Crystal record: RuPt2Au (P4/mmm)

The starting structure is a calculated one from the Alexandria database (agm003171389).

Structure relaxed by r2SCAN in our DFT code. Relaxed separately: PBEsol (our DFT code).

Computing times, on virtual CPUs of a shared AMD EPYC server
Method | k-points | One run
r2SCAN (our DFT code) | 15×15×5 | 46 s on 1 CPU
PBEsol (our DFT code) | 15×15×5 | 24 s on 1 CPU
LAK (VASP) | 15×15×5 | not given
HSE06 (our DFT code) | 12×12×4 | 41 s on 4 CPUs
HISS (our DFT code) | 12×12×4 | 38 s on 4 CPUs
PBEsol+DMFT (w2dynamics) | 20×20×6 | not given
One run is the wall time to compute the 4-atom cell from scratch, at fixed geometry with those k-points, plus any analysis of its bands, orbitals and charges, which differs between methods. DMFT's k-points and times are for primitive cells, which can have fewer atoms, and one run covers its bands and all the iterations of its loop.

The plasma energy is the unscreened one, from the bands' slopes on the Fermi surface, which was sampled on a fine grid of its own, and not on the k-mesh. It is not the plasmon's energy, which is shifted by transitions between bands. Among metals that have been measured, Drude fits to optical data mostly come within 10% of such values for simple and noble metals. They are up to about 40% lower for transition metals and their compounds, and lower still for strongly correlated ones. The mean over directions is a root mean square. Spin-orbit coupling can matter with Au and Pt: in tests on metals with 5d elements, it lowered the plasma energy by 5% typically and 17% at most. The resistivity is only the part that phonons cause in a perfect, ordered crystal, by the Boltzmann equation with harmonic phonons and no thermal expansion. In tests, half of 74 compounds measured 1.1 to 2 times r2SCAN's value, or 1.2 to 2.1 times PBEsol's, in part from their defects. A quarter measured more, carbides often several times as much, and a few about a third less than was computed. Spin-orbit coupling is left out, and can matter with Au or Pt: in tests with Ta, W, Re, Ir and Pt, leaving it out put the resistivity 4 to 36% low. The mean over directions is the inverse of the mean conductivity, and is near a polycrystal's value.

The crystal is tetragonal, P4/mmm (No. 123), with a = 2.772 Å, c = 8.015 Å. Its sites are Ru 1a (0, 0, 0); Pt 2h (1/2, 1/2, 0.229); Au 1b (0, 0, 1/2).

At 0 K, r2SCAN finds no imaginary vibration in a supercell of 200 atoms. In r2SCAN it is unstable against its elements.

Formation energy (eV/atom): r2SCAN gives 0.037, PBEsol gives 0.035
Volume per atom (Å³): r2SCAN gives 15.39, PBEsol gives 15.09
Resistivity from phonons at 300 K (mean over directions), in μΩ cm: r2SCAN gives 15.7, PBEsol gives 13.0
Drude plasma energy (mean over directions), in eV: r2SCAN gives 6.18, PBEsol gives 6.18

It has no band gap in r2SCAN, and the states at the Fermi level are mainly Ru d and Pt d. It has none in HSE06 or HISS either. Dynamical mean-field theory (PBEsol+DMFT in w2dynamics; U = 4.7 eV and J = 0.62 eV on Ru d) describes the paramagnet at 600 K. Such results depend on U and J. The paramagnet is a Fermi liquid. It has a mass enhancement of 1.2 and no large unscreened d moment.